Relaxed structures from a DFT study of vanadium (V, which isn't a vacancy) on Si's site in Si3N4 (P31c)

They can include metastable forms and reference structures, such as a clean host or a free molecule. Learned potentials proposed many of the starting structures, and made any amorphous part.

A periodic cell (N48Si35V, charge +1), relaxed in r2SCAN:
84
Lattice="3.8763 -6.7139 5.6197 -7.7525 0 5.6197 -3.8763 -6.7139 -5.6197" pbc="T T T"
N -3.877 -6.727 -3.972
N -2.653 -8.857 -2.593
N -6.329 -6.682 -2.587
N -2.621 -4.596 -2.593
N -1.682 -11.175 -1.347
N -5.028 -9.342 -1.279
N -8.786 -6.392 -1.268
N -1.032 -6.397 -1.282
N -1.161 -2.618 -1.275
Si -3.578 -8.411 -1.201
N -3.873 -6.713 -1.165
Si -5.51 -6.136 -1.154
Si -2.562 -5.583 -1.163
N -5.578 -4.402 -1.246
V -1.321 -10.016 0
Si -6.179 -9.601 0
Si -7.974 -7.259 0
Si -0.206 -7.191 0.003
Si -5.227 -3.267 0.016
Si -2.306 -2.889 0.002
N -2.642 -8.825 0.225
N -6.331 -6.738 0.226
N -2.669 -4.576 0.221
N -5.548 -9.026 1.527
N -8.786 -7.006 1.529
N -1.032 -7.019 1.527
N -5.032 -4.091 1.539
N -1.688 -2.317 1.535
N -1.162 -10.845 1.604
Si -10.304 -7.84 1.636
Si -5.509 -7.292 1.649
Si -3.565 -5.006 1.647
Si -1.636 -0.585 1.649
Si 0.333 -11.754 1.66
Si -2.561 -7.816 1.679
N -3.878 -6.71 1.654
N -3.885 -11.193 2.499
N -7.751 -4.473 2.492
N -0.002 -4.489 2.491
Si -4.102 -12.881 2.816
Si -5.235 -10.156 2.805
Si -7.971 -6.158 2.804
Si -0.225 -6.175 2.819
Si -6.179 -3.821 2.806
Si 1.564 -3.827 2.757
Si -9.095 -3.434 2.813
Si -1.354 -3.449 2.806
Si -2.337 -10.545 2.865
N -6.52 -11.305 3.027
N -2.665 -8.851 3.039
N -6.334 -6.697 3.036
N 1.401 -6.744 3.026
N -2.628 -4.604 3.03
N -6.546 -2.138 3.029
N -5.027 -9.342 4.34
N -1.031 -6.414 4.346
N -5.558 -4.395 4.332
Si -6.451 -12.309 4.439
Si 2.24 -6.208 4.436
Si -5.499 -6.123 4.448
Si -3.562 -8.409 4.466
N -3.875 -6.712 4.459
Si -2.558 -5.59 4.457
Si -7.433 -1.715 4.456
N -0.001 -8.953 5.31
N -7.707 -8.878 5.28
N -3.869 -2.229 5.299
Si -6.156 -9.6 5.618
Si -0.229 -7.269 5.627
Si -5.215 -3.269 5.602
N -6.633 -11.265 5.81
N -2.631 -8.824 5.846
N 1.418 -6.739 5.843
N -2.662 -4.573 5.838
N -6.5 -2.122 5.839
N -6.321 -6.69 5.851
N -5.564 -9.03 7.145
N -5.031 -4.095 7.13
N -1.03 -7.019 7.16
Si -2.561 -7.833 7.27
Si -5.503 -7.293 7.257
N -3.877 -6.712 7.272
Si -3.562 -5.013 7.254
N -3.875 -6.729 10.076

A periodic cell (N48Si35V, charge -1, atomic moments summing to 1.8 μB), relaxed in r2SCAN:
84
Lattice="3.8763 -6.7139 5.6197 -7.7525 0 5.6197 -3.8763 -6.7139 -5.6197" pbc="T T T"
N -3.87 -6.736 -3.978
N -2.686 -8.874 -2.608
N -6.342 -6.706 -2.576
N -2.587 -4.615 -2.594
N -1.706 -11.267 -1.471
N -5.037 -9.341 -1.284
N -8.796 -6.38 -1.254
N -1.017 -6.363 -1.268
N -1.152 -2.637 -1.274
Si -3.549 -8.422 -1.155
N -3.884 -6.698 -1.184
Si -5.513 -6.131 -1.155
Si -2.559 -5.589 -1.161
N -5.627 -4.4 -1.203
V -1.185 -10.1 -0.034
Si -6.174 -9.598 -0.002
Si -7.976 -7.255 0.008
Si -0.208 -7.209 0.009
Si -5.236 -3.263 0.023
Si -2.309 -2.89 0.002
N -2.673 -8.772 0.224
N -6.332 -6.738 0.232
N -2.68 -4.574 0.222
N -5.584 -9.027 1.544
N -8.781 -7.02 1.542
N -1.046 -7.005 1.527
N -5.023 -4.074 1.549
N -1.694 -2.316 1.534
Si -10.311 -7.852 1.646
Si -2.568 -7.846 1.622
Si -1.633 -0.577 1.648
Si 0.296 -11.744 1.691
N -1.145 -10.89 1.733
Si -5.508 -7.292 1.656
N -3.89 -6.702 1.667
Si -3.565 -5.013 1.651
N -0.028 -4.501 2.442
N -3.882 -11.187 2.512
N -7.735 -4.474 2.482
Si -4.101 -12.866 2.827
Si -5.229 -10.158 2.812
Si -7.972 -6.158 2.819
Si -0.231 -6.187 2.806
Si 1.544 -3.851 2.756
Si -6.172 -3.816 2.805
Si -9.087 -3.444 2.803
Si -1.349 -3.449 2.806
Si -2.317 -10.528 2.864
N -6.514 -11.313 3.023
N -2.663 -8.833 3.042
N 1.365 -6.829 3.023
N -6.328 -6.685 3.042
N -2.64 -4.594 3.036
N -6.542 -2.133 3.028
N -4.99 -9.363 4.347
N -5.553 -4.384 4.326
N -1.028 -6.398 4.354
Si 2.225 -6.206 4.397
Si -6.478 -12.302 4.45
Si -3.55 -8.405 4.455
N -3.877 -6.706 4.47
Si -5.503 -6.115 4.463
Si -2.559 -5.585 4.456
Si -7.435 -1.717 4.455
N -7.606 -8.801 5.215
N -0.006 -8.95 5.316
N -3.868 -2.222 5.29
Si -6.16 -9.575 5.604
Si -0.223 -7.259 5.629
Si -5.213 -3.261 5.597
N -6.673 -11.249 5.812
N 1.426 -6.752 5.833
N -2.671 -4.572 5.839
N -6.495 -2.116 5.83
N -2.626 -8.803 5.852
N -6.319 -6.636 5.875
N -5.521 -9.039 7.135
N -5.038 -4.077 7.11
N -1.028 -7.011 7.167
Si -2.564 -7.818 7.273
Si -5.515 -7.3 7.252
N -3.886 -6.702 7.28
Si -3.58 -4.997 7.262
N -3.881 -6.748 10.07

A periodic cell (N48Si35V, charge -3, atomic moments summing to 1.7 μB), relaxed in r2SCAN:
84
Lattice="3.8763 -6.7139 5.6197 -7.7525 0 5.6197 -3.8763 -6.7139 -5.6197" pbc="T T T"
Si -5.458 -6.992 -3.975
N -3.71 -6.864 -3.991
N -2.614 -8.888 -2.568
N -2.618 -4.575 -2.603
N -6.414 -6.813 -2.496
N -1.701 -11.246 -1.366
N -5.01 -9.318 -1.278
N -1.028 -6.353 -1.268
N -5.585 -4.347 -1.301
N -1.155 -2.614 -1.269
Si -3.532 -8.377 -1.168
N -3.892 -6.656 -1.211
N -8.801 -6.371 -1.244
Si -5.528 -6.074 -1.198
Si -2.572 -5.545 -1.157
Si -6.139 -9.577 0.001
Si -7.94 -7.244 -0.008
Si -0.252 -7.224 0.035
Si -5.264 -3.26 -0.029
Si -2.308 -2.797 0.044
N -2.678 -8.669 0.214
N -6.318 -6.683 0.23
N -2.663 -4.522 0.223
V -1.292 -10.149 0.317
N -5.576 -8.996 1.55
N -8.713 -7.064 1.549
N -1.07 -6.936 1.545
N -5.046 -4.061 1.523
N -1.682 -2.219 1.547
Si -5.489 -7.255 1.646
Si -3.559 -4.971 1.639
Si 0.346 -11.882 1.679
N -1.341 -11.78 1.681
Si -10.215 -7.945 1.654
Si -2.566 -7.841 1.661
N -3.885 -6.649 1.674
N -3.853 -11.162 2.494
N -7.749 -4.468 2.496
N -0.013 -4.457 2.477
Si -2.164 -10.462 2.609
Si -4.089 -12.838 2.834
Si -5.177 -10.133 2.825
Si -7.964 -6.161 2.825
Si -0.236 -6.138 2.808
Si 1.581 -3.858 2.841
Si -6.179 -3.804 2.796
Si -9.1 -3.42 2.812
Si -1.347 -3.373 2.782
N -6.488 -11.298 3.031
N 1.369 -6.772 2.998
N -6.322 -6.671 3.044
N -2.64 -4.546 3.035
N -6.541 -2.122 3.032
N -2.789 -8.773 3.071
N -5.539 -4.377 4.315
N -5.055 -9.334 4.378
N -1.038 -6.375 4.352
Si 2.221 -6.188 4.399
Si -2.566 -5.558 4.446
Si -6.473 -12.285 4.462
Si -3.604 -8.387 4.482
N -3.893 -6.667 4.509
Si -5.513 -6.104 4.467
Si -7.427 -1.71 4.472
N -0.039 -8.944 5.308
N -3.84 -2.22 5.292
N -7.7 -8.844 5.351
Si -6.218 -9.576 5.64
Si -0.239 -7.263 5.62
Si -5.174 -3.277 5.6
N 1.412 -6.85 5.75
N -2.662 -4.549 5.841
N -6.456 -2.156 5.815
N -6.619 -11.267 5.853
N -2.653 -8.796 5.86
N -6.34 -6.643 5.86
N -5.512 -9.017 7.143
N -5.018 -4.079 7.139
Si -5.52 -7.28 7.244
N -1.04 -6.986 7.161
Si -2.562 -7.808 7.275
N -3.884 -6.689 7.286
Si -3.552 -4.987 7.274
N -3.875 -6.737 10.071

A periodic cell (N48Si35V, charge -2, atomic moments summing to 1.2 μB), relaxed in r2SCAN:
84
Lattice="3.8763 -6.7139 5.6197 -7.7525 0 5.6197 -3.8763 -6.7139 -5.6197" pbc="T T T"
N -3.89 -6.739 -3.983
N -2.721 -8.86 -2.641
N -6.348 -6.714 -2.561
N -2.585 -4.648 -2.624
N -5.035 -9.35 -1.285
N -8.788 -6.379 -1.254
N -1.017 -6.369 -1.261
N -1.159 -2.648 -1.275
N -3.885 -6.709 -1.179
Si -2.564 -5.595 -1.181
N -5.66 -4.405 -1.163
Si -3.529 -8.44 -1.147
Si -5.511 -6.134 -1.148
V -1.102 -10.255 -0.023
Si -6.172 -9.597 -0.004
Si -7.975 -7.251 0.008
Si -0.216 -7.242 0.014
Si -5.25 -3.261 0.037
Si -2.321 -2.89 -0.003
N -2.646 -8.806 0.218
N -6.331 -6.745 0.24
N -2.691 -4.576 0.21
N -5.592 -9.027 1.547
N -8.784 -7.025 1.54
N -1.039 -7.02 1.539
N -1.717 -2.316 1.533
Si 0.24 -11.742 1.637
Si -2.559 -7.872 1.608
Si -10.329 -7.835 1.63
Si -3.566 -5.021 1.644
N -5.024 -4.075 1.557
Si -5.505 -7.294 1.663
N -3.885 -6.711 1.664
Si -1.648 -0.576 1.652
N -1.11 -10.799 1.849
N -0.054 -4.504 2.406
N -3.879 -11.179 2.527
N -7.739 -4.477 2.477
Si 1.51 -3.824 2.699
Si -4.097 -12.86 2.829
Si -5.228 -10.152 2.82
Si -7.982 -6.159 2.822
Si -0.215 -6.192 2.815
Si -6.181 -3.818 2.803
Si -9.105 -3.458 2.797
Si -1.359 -3.449 2.801
Si -2.321 -10.505 2.905
N -6.512 -11.309 3.022
N -6.331 -6.684 3.046
N -2.654 -4.59 3.035
N -6.544 -2.135 3.024
N -2.683 -8.817 3.056
N 1.38 -6.806 3.074
N 2.143 -4.501 4.06
N -4.991 -9.346 4.347
N -5.567 -4.381 4.324
N -1.038 -6.391 4.356
Si -7.448 -1.707 4.442
Si -6.468 -12.294 4.458
Si -3.561 -8.388 4.461
N -3.889 -6.692 4.48
Si -5.518 -6.113 4.479
Si 2.268 -6.096 4.491
Si -2.566 -5.579 4.456
N -7.608 -8.824 5.219
N -0.021 -8.951 5.315
N -3.866 -2.216 5.277
Si -6.156 -9.563 5.613
Si -0.231 -7.257 5.628
Si -5.216 -3.246 5.578
N -6.608 -11.239 5.818
N -2.674 -4.567 5.84
N -6.499 -2.105 5.814
N -2.635 -8.792 5.859
N 1.398 -6.746 5.857
N -6.327 -6.638 5.891
N -5.044 -4.064 7.08
N -5.522 -9.026 7.15
N -1.036 -7.003 7.172
Si -2.574 -7.806 7.279
Si -5.528 -7.286 7.294
N -3.892 -6.69 7.282
Si -3.591 -4.985 7.266
N -3.862 -6.742 10.055

A periodic cell (N48Si35V, charge -2, atomic moments summing to 2.5 μB), relaxed in r2SCAN:
84
Lattice="3.8763 -6.7139 5.6197 -7.7525 0 5.6197 -3.8763 -6.7139 -5.6197" pbc="T T T"
N -3.863 -6.75 -3.987
N -2.699 -8.88 -2.618
N -6.358 -6.737 -2.559
N -2.585 -4.611 -2.598
N -5.031 -9.344 -1.284
N -8.805 -6.387 -1.25
N -1.018 -6.341 -1.266
N -1.153 -2.643 -1.275
Si -3.539 -8.416 -1.153
N -3.894 -6.688 -1.2
Si -5.52 -6.127 -1.157
Si -2.566 -5.583 -1.166
N -5.661 -4.4 -1.176
V -1.128 -10.094 -0.039
Si -6.167 -9.598 -0.003
Si -7.976 -7.255 0.01
Si -0.194 -7.202 0
Si -5.245 -3.264 0.029
Si -2.311 -2.886 0.004
N -2.665 -8.722 0.211
N -6.332 -6.741 0.237
N -2.686 -4.571 0.222
N -5.587 -9.028 1.549
N -8.778 -7.028 1.546
N -1.042 -6.994 1.524
N -1.695 -2.319 1.537
Si -10.312 -7.86 1.644
Si -2.56 -7.842 1.611
N -5.022 -4.066 1.556
Si 0.279 -11.749 1.691
Si -5.502 -7.291 1.66
N -3.889 -6.693 1.677
Si -3.565 -5.009 1.655
Si -1.632 -0.573 1.655
N -1.177 -10.994 1.785
N -0.029 -4.506 2.43
N -3.891 -11.198 2.518
N -7.734 -4.473 2.477
Si -4.105 -12.874 2.833
Si -5.227 -10.163 2.817
Si -7.972 -6.156 2.823
Si -0.224 -6.191 2.805
Si 1.547 -3.858 2.768
Si -6.175 -3.814 2.806
Si -1.341 -3.453 2.806
Si -9.091 -3.443 2.793
Si -2.317 -10.544 2.864
N -6.516 -11.314 3.029
N -2.657 -8.837 3.033
N 1.349 -6.877 3.028
N -6.322 -6.673 3.041
N -2.641 -4.59 3.041
N -6.546 -2.131 3.026
N 2.132 -4.599 4.127
N -4.969 -9.372 4.344
N -5.546 -4.377 4.322
Si -3.542 -8.407 4.445
N -1.028 -6.398 4.355
Si 2.206 -6.213 4.399
Si -6.488 -12.298 4.461
N -3.875 -6.706 4.472
Si -5.501 -6.11 4.469
Si -2.557 -5.584 4.459
Si -7.439 -1.714 4.455
N -7.537 -8.729 5.126
N -0.013 -8.954 5.317
N -3.862 -2.22 5.287
Si -6.165 -9.56 5.589
Si -0.224 -7.263 5.631
Si -5.208 -3.256 5.595
N -6.653 -11.243 5.822
N 1.422 -6.772 5.84
N -2.673 -4.571 5.844
N -6.491 -2.116 5.822
N -2.626 -8.795 5.852
N -6.311 -6.582 5.897
N -5.508 -9.036 7.123
N -5.033 -4.06 7.108
N -1.034 -7.013 7.168
Si -2.571 -7.813 7.273
Si -5.52 -7.297 7.253
N -3.888 -6.697 7.284
Si -3.588 -4.991 7.271
N -3.888 -6.75 10.074

A periodic cell (N48Si35V, atomic moments summing to 0.9 μB), relaxed in r2SCAN:
84
Lattice="3.8763 -6.7139 5.6197 -7.7525 0 5.6197 -3.8763 -6.7139 -5.6197" pbc="T T T"
N -3.876 -6.727 -3.97
N -2.67 -8.865 -2.597
N -6.339 -6.693 -2.579
N -2.617 -4.598 -2.59
N -1.715 -11.228 -1.4
N -5.032 -9.342 -1.277
N -8.794 -6.385 -1.256
N -1.029 -6.373 -1.272
N -1.161 -2.627 -1.271
Si -3.564 -8.414 -1.176
N -3.882 -6.705 -1.172
Si -5.515 -6.131 -1.154
Si -2.567 -5.582 -1.16
N -5.604 -4.399 -1.23
V -1.255 -10.026 -0.032
Si -6.179 -9.598 0.002
Si -7.978 -7.256 0.008
Si -0.208 -7.189 0.008
Si -5.235 -3.265 0.019
Si -2.312 -2.887 0.007
N -2.644 -8.782 0.224
N -6.334 -6.734 0.231
N -2.679 -4.574 0.224
N -5.566 -9.025 1.538
N -8.786 -7.013 1.54
N -1.039 -7.01 1.531
N -5.033 -4.08 1.546
N -1.696 -2.314 1.54
N -1.169 -10.866 1.647
Si -10.311 -7.844 1.644
Si 0.306 -11.741 1.675
Si -2.565 -7.827 1.656
Si -5.51 -7.29 1.654
N -3.885 -6.703 1.664
Si -3.57 -5.006 1.651
Si -1.637 -0.58 1.651
N -3.891 -11.19 2.509
N -7.749 -4.471 2.491
N -0.023 -4.493 2.463
Si -4.106 -12.874 2.825
Si -5.237 -10.156 2.812
Si -7.974 -6.155 2.814
Si -0.23 -6.177 2.816
Si -6.18 -3.815 2.809
Si 1.546 -3.845 2.767
Si -9.097 -3.437 2.812
Si -1.357 -3.448 2.809
Si -2.333 -10.54 2.857
N -6.523 -11.307 3.029
N -2.665 -8.843 3.04
N 1.383 -6.781 3.024
N -6.333 -6.69 3.04
N -2.641 -4.596 3.037
N -6.548 -2.132 3.031
N -5.013 -9.349 4.346
N -5.559 -4.387 4.332
Si -6.467 -12.304 4.448
N -1.032 -6.401 4.353
Si 2.228 -6.203 4.42
Si -3.557 -8.407 4.461
N -3.878 -6.709 4.466
Si -5.501 -6.117 4.456
Si -2.562 -5.585 4.46
Si -7.438 -1.713 4.458
N -7.65 -8.828 5.237
N -0.008 -8.949 5.315
N -3.873 -2.226 5.304
Si -6.155 -9.587 5.617
Si -0.227 -7.262 5.63
Si -5.221 -3.265 5.607
N -6.646 -11.255 5.817
N -2.633 -8.814 5.85
N 1.421 -6.748 5.84
N -2.671 -4.571 5.842
N -6.504 -2.117 5.838
N -6.321 -6.661 5.863
N -5.546 -9.031 7.144
N -5.039 -4.086 7.128
N -1.031 -7.015 7.165
Si -2.565 -7.825 7.273
Si -5.51 -7.293 7.256
N -3.883 -6.707 7.277
Si -3.575 -5.004 7.262
N -3.882 -6.737 10.076

A periodic cell (N48Si35V, charge -5, atomic moments summing to 1.7 μB), relaxed in r2SCAN:
84
Lattice="3.8763 -6.7139 5.6197 -7.7525 0 5.6197 -3.8763 -6.7139 -5.6197" pbc="T T T"
N -3.936 -6.686 -3.987
N -2.863 -8.789 -2.66
N -6.433 -6.684 -2.576
N -2.633 -4.629 -2.581
N -1.184 -2.69 -1.261
N -5.106 -9.336 -1.242
N -3.951 -6.685 -1.169
N -8.822 -6.406 -1.216
N -1.055 -6.385 -1.241
Si -5.587 -6.133 -1.187
Si -2.61 -5.597 -1.155
N -5.618 -4.394 -1.225
Si -3.6 -8.414 -1.144
V -1.36 -10.371 -0.503
Si -6.244 -9.642 0.037
Si -8.023 -7.253 0.006
Si -0.231 -7.307 0.019
Si -5.277 -3.281 0.023
Si -2.346 -2.871 0.019
N -2.676 -8.741 0.193
N -6.364 -6.737 0.247
N -2.71 -4.579 0.242
Si 0.29 -11.699 1.608
N -1.071 -10.763 1.613
N -5.603 -9.038 1.563
Si -2.552 -7.855 1.597
Si -10.399 -7.819 1.607
N -8.818 -7.05 1.566
N -1.029 -7.011 1.56
N -5.063 -4.092 1.554
N -1.763 -2.318 1.569
Si -5.528 -7.3 1.659
N -3.904 -6.712 1.684
Si -3.59 -5.021 1.672
Si -1.71 -0.551 1.665
N -3.689 -11.123 2.426
N -7.777 -4.497 2.493
N -0.102 -4.47 2.468
Si -4.303 -12.727 2.806
N -5.935 -11.684 2.778
Si -2.171 -10.482 2.796
Si -5.077 -10.191 2.766
Si -8.021 -6.184 2.837
Si -0.227 -6.143 2.845
Si -6.217 -3.832 2.818
Si -9.14 -3.457 2.802
Si -1.405 -3.438 2.841
Si 1.492 -3.803 2.941
N -2.632 -8.8 3.049
N -6.356 -6.688 3.047
N -6.588 -2.162 3.024
N 1.404 -6.661 3.071
N -2.698 -4.598 3.073
N -7.986 -11.298 3.681
N -4.995 -9.383 4.326
N -5.598 -4.398 4.336
Si -6.604 -12.228 4.382
Si -3.568 -8.418 4.446
N -1.068 -6.393 4.379
N -3.911 -6.721 4.482
Si -5.538 -6.132 4.493
Si 2.298 -5.923 4.518
Si -2.609 -5.569 4.536
Si -7.479 -1.731 4.468
N -7.65 -8.869 5.198
N -0.057 -8.988 5.28
N -3.919 -2.234 5.347
Si -6.204 -9.603 5.609
Si -0.233 -7.287 5.631
Si -5.265 -3.292 5.654
N 1.392 -6.869 5.826
N -6.537 -2.136 5.829
N -6.427 -11.298 5.89
N -2.675 -8.832 5.86
N -6.35 -6.669 5.887
N -2.796 -4.569 5.895
N -1.04 -7.092 7.148
N -5.187 -4.085 7.135
N -5.575 -9.009 7.166
Si -2.606 -7.811 7.279
Si -5.532 -7.257 7.313
N -3.908 -6.698 7.313
Si -3.701 -4.933 7.618
N -3.897 -6.826 10.154

A periodic cell (N48Si35V, charge -4, atomic moments summing to 1 μB), relaxed in r2SCAN:
84
Lattice="3.8763 -6.7139 5.6197 -7.7525 0 5.6197 -3.8763 -6.7139 -5.6197" pbc="T T T"
Si -5.452 -6.97 -3.973
N -3.71 -6.774 -3.993
N -2.631 -8.869 -2.583
N -2.611 -4.577 -2.579
N -6.425 -6.86 -2.473
N -1.706 -11.231 -1.353
N -5.005 -9.327 -1.269
N -8.802 -6.402 -1.254
N -1.022 -6.349 -1.265
N -5.595 -4.364 -1.296
N -1.145 -2.617 -1.267
Si -3.521 -8.383 -1.157
N -3.891 -6.665 -1.193
Si -5.529 -6.09 -1.2
Si -2.571 -5.549 -1.16
Si -6.137 -9.581 0.007
Si -7.939 -7.249 -0.006
Si -0.243 -7.231 0.023
Si -5.268 -3.274 -0.034
Si -2.302 -2.794 0.045
N -2.666 -8.694 0.218
N -6.316 -6.69 0.238
N -2.656 -4.525 0.23
V -1.202 -10.176 0.375
N -1.06 -6.945 1.539
N -5.043 -4.065 1.528
N -1.669 -2.224 1.547
N -5.581 -8.999 1.559
N -8.703 -7.064 1.551
Si -3.553 -4.976 1.639
N -1.468 -11.861 1.698
Si 0.237 -11.683 1.681
Si -10.245 -7.883 1.653
Si -2.558 -7.857 1.652
Si -5.485 -7.256 1.651
N -3.88 -6.654 1.677
N -3.874 -11.169 2.517
N -7.748 -4.46 2.499
N -0.008 -4.455 2.478
Si -2.167 -10.48 2.584
Si -4.081 -12.851 2.838
Si -5.187 -10.138 2.84
Si -7.968 -6.153 2.825
Si -0.228 -6.139 2.799
Si -6.178 -3.803 2.798
Si -9.114 -3.422 2.817
Si -1.34 -3.37 2.785
Si 1.585 -3.841 2.852
N -6.495 -11.306 3.023
N 1.378 -6.763 2.989
N -6.318 -6.656 3.044
N -2.635 -4.547 3.036
N -6.534 -2.12 3.03
N -2.789 -8.779 3.066
N -1.033 -6.381 4.345
N -5.544 -4.368 4.325
N -5.055 -9.33 4.385
Si 2.225 -6.176 4.397
Si -2.56 -5.561 4.445
Si -6.464 -12.298 4.453
Si -3.606 -8.393 4.474
N -3.889 -6.667 4.506
Si -5.509 -6.098 4.469
Si -7.427 -1.702 4.469
N -0.041 -8.961 5.307
N -7.687 -8.828 5.29
N -3.839 -2.226 5.3
Si -6.239 -9.588 5.648
Si -0.231 -7.278 5.61
Si -5.185 -3.263 5.613
N 1.424 -6.899 5.721
N -6.589 -11.281 5.811
N -2.659 -4.554 5.84
N -6.46 -2.131 5.819
N -2.65 -8.8 5.855
N -6.335 -6.632 5.862
N -5.505 -9.017 7.143
N -5.021 -4.075 7.142
Si -5.515 -7.285 7.239
N -1.032 -6.993 7.151
Si -2.556 -7.811 7.268
N -3.879 -6.691 7.274
Si -3.554 -4.988 7.271
N -3.876 -6.736 10.048

A periodic cell (N48Si35V, charge -4, atomic moments summing to 2.4 μB), relaxed in r2SCAN:
84
Lattice="3.8763 -6.7139 5.6197 -7.7525 0 5.6197 -3.8763 -6.7139 -5.6197" pbc="T T T"
Si -5.452 -6.974 -3.971
N -3.701 -6.838 -4.002
N -2.624 -8.881 -2.584
N -2.616 -4.576 -2.596
N -6.424 -6.838 -2.485
N -1.666 -11.24 -1.387
N -5.007 -9.318 -1.279
N -1.026 -6.341 -1.271
N -5.603 -4.35 -1.278
N -1.153 -2.616 -1.27
Si -3.529 -8.366 -1.177
N -3.898 -6.646 -1.225
N -8.801 -6.397 -1.25
Si -5.532 -6.074 -1.203
Si -2.57 -5.544 -1.16
Si -6.129 -9.58 0.005
Si -7.933 -7.25 -0.011
Si -0.254 -7.266 0.007
Si -5.272 -3.259 -0.022
Si -2.309 -2.797 0.043
N -2.687 -8.635 0.196
N -6.311 -6.691 0.231
N -2.663 -4.522 0.226
V -1.329 -10.179 0.406
N -8.702 -7.071 1.547
N -1.055 -6.955 1.537
N -5.042 -4.059 1.53
N -1.675 -2.224 1.544
N -5.576 -8.999 1.557
Si -10.218 -7.927 1.647
Si -5.476 -7.255 1.649
Si -3.557 -4.98 1.64
N -1.371 -11.83 1.704
Si 0.324 -11.828 1.67
Si -2.544 -7.878 1.665
N -3.874 -6.653 1.681
N -3.853 -11.166 2.523
N -7.751 -4.462 2.491
N -0.004 -4.459 2.478
Si -2.153 -10.442 2.63
Si -4.086 -12.841 2.839
Si -5.17 -10.131 2.844
Si -7.965 -6.157 2.824
Si -0.23 -6.146 2.796
Si -6.182 -3.803 2.795
Si 1.596 -3.85 2.846
Si -9.113 -3.418 2.805
Si -1.337 -3.374 2.782
N -6.482 -11.306 3.031
N 1.371 -6.776 2.999
N -6.316 -6.654 3.038
N -2.635 -4.545 3.034
N -6.541 -2.12 3.031
N -2.835 -8.76 3.095
N -1.037 -6.378 4.345
N -5.544 -4.37 4.316
N -5.063 -9.335 4.396
Si 2.225 -6.172 4.395
Si -2.563 -5.558 4.446
Si -6.464 -12.292 4.465
Si -3.63 -8.38 4.502
N -3.899 -6.654 4.525
Si -5.519 -6.098 4.472
Si -7.429 -1.706 4.47
N -7.699 -8.843 5.226
N -0.043 -8.947 5.314
N -3.832 -2.225 5.291
Si -6.266 -9.58 5.634
Si -0.235 -7.263 5.615
Si -5.173 -3.271 5.598
N 1.416 -6.858 5.742
N -2.652 -4.552 5.843
N -6.454 -2.15 5.811
N -6.558 -11.291 5.854
N -2.657 -8.792 5.87
N -6.347 -6.641 5.858
N -5.532 -9.016 7.139
N -5.014 -4.073 7.129
Si -5.528 -7.283 7.239
N -1.038 -6.982 7.156
Si -2.562 -7.802 7.278
N -3.887 -6.688 7.287
Si -3.551 -4.985 7.278
N -3.874 -6.738 10.066

A periodic cell (N48Si35V, charge +1), relaxed in r2SCAN:
84
Lattice="3.8763 -6.7139 5.6197 -7.7525 0 5.6197 -3.8763 -6.7139 -5.6197" pbc="T T T"
N -3.875 -6.72 -3.965
N -2.658 -8.854 -2.604
N -6.324 -6.677 -2.593
N -2.628 -4.6 -2.59
N -1.677 -11.131 -1.294
N -5.041 -9.336 -1.284
N -8.782 -6.403 -1.281
N -1.035 -6.405 -1.277
N -5.551 -4.411 -1.264
N -1.159 -2.616 -1.278
Si -3.583 -8.415 -1.22
Si -5.507 -6.142 -1.158
Si -2.563 -5.584 -1.164
N -3.873 -6.719 -1.145
Si -1.309 -10.034 -0.017
Si -6.183 -9.606 -0.004
Si -7.985 -7.265 -0.006
Si -0.194 -7.258 -0.034
Si -5.229 -3.263 -0.002
Si -2.306 -2.881 -0.007
N -2.629 -8.876 0.168
N -6.34 -6.739 0.218
N -2.672 -4.571 0.221
N -1.156 -10.817 1.532
N -5.543 -9.027 1.527
N -8.783 -7.012 1.528
N -0.997 -6.998 1.519
N -5.04 -4.062 1.536
N -1.694 -2.313 1.53
Si 0.323 -11.736 1.648
V -2.589 -7.859 1.634
Si -10.307 -7.836 1.631
Si -5.555 -7.299 1.648
N -3.924 -6.665 1.65
Si -3.57 -4.954 1.65
Si -1.631 -0.579 1.642
N -3.878 -11.184 2.496
N -7.753 -4.469 2.495
N 0.002 -4.475 2.493
Si -4.098 -12.877 2.811
Si -2.293 -10.592 2.82
Si -5.236 -10.161 2.811
Si -7.986 -6.15 2.805
Si -0.199 -6.151 2.835
Si -6.187 -3.811 2.812
Si 1.581 -3.829 2.798
Si -9.104 -3.436 2.811
Si -1.351 -3.441 2.8
N -6.511 -11.312 3.027
N -6.348 -6.697 3.038
N 1.427 -6.703 3.029
N -2.628 -4.598 3.032
N -6.545 -2.13 3.035
N -2.644 -8.89 3.095
N -5.046 -9.332 4.339
N -1.028 -6.411 4.342
N -5.561 -4.396 4.334
Si -6.438 -12.307 4.45
N -3.876 -6.714 4.436
Si -5.504 -6.124 4.447
Si -3.586 -8.416 4.499
Si 2.254 -6.151 4.452
Si -2.556 -5.59 4.455
Si -7.438 -1.703 4.457
N -7.754 -8.949 5.305
N -0.003 -8.947 5.296
N -3.874 -2.237 5.309
Si -6.18 -9.606 5.625
Si -0.22 -7.263 5.624
Si -5.224 -3.276 5.615
N -6.561 -11.288 5.833
N -6.316 -6.736 5.83
N 1.423 -6.735 5.838
N -2.661 -4.578 5.839
N -6.502 -2.119 5.836
N -2.633 -8.825 5.854
N -5.034 -4.101 7.143
N -5.566 -9.027 7.151
N -1.024 -7.016 7.155
Si -2.553 -7.83 7.276
Si -5.5 -7.294 7.26
N -3.874 -6.713 7.261
Si -3.562 -5.014 7.259
N -3.872 -6.718 10.08
